Relaxed structures: LaFeS3

In LaFeS3, every La atom was replaced by Y, Pr or Nd. Each began in the structure of LaFeS3, and the atoms and the lattice relaxed within its symmetry.

YFeS3 (Pm-3m), held on the lattice of LaFeS3, spin-polarized, relaxed in PBEsol (VASP):
{"group": "Pm-3m", "cell": {"a": 4.505}, "sites": [["Fe", "1b", 0.5, 0.5, 0.5], ["S", "3c", 0, 0.5, 0.5], ["Y", "1a", 0, 0, 0]]}
